Relaxed structures: Ni3TeO6

In Ni3TeO6, every Ni atom was replaced by Fe, Co or Zn. Each began in the structure of Ni3TeO6, and the atoms and the lattice relaxed within its symmetry.

Zn3TeO6 (R3), held on the lattice of Ni3TeO6, relaxed in PBEsol:
{"group": "R3", "cell": {"a": 5.069, "c": 13.743}, "sites": [["O", "9b", 0.0349, 0.6957, 0.7817], ["O", "9b", 0.0425, 0.3678, 0.2857], ["Te", "3a", 0, 0, 0.7096], ["Zn", "3a", 0, 0, 0.0027], ["Zn", "3a", 0, 0, 0.2207], ["Zn", "3a", 0, 0, 0.4967]]}
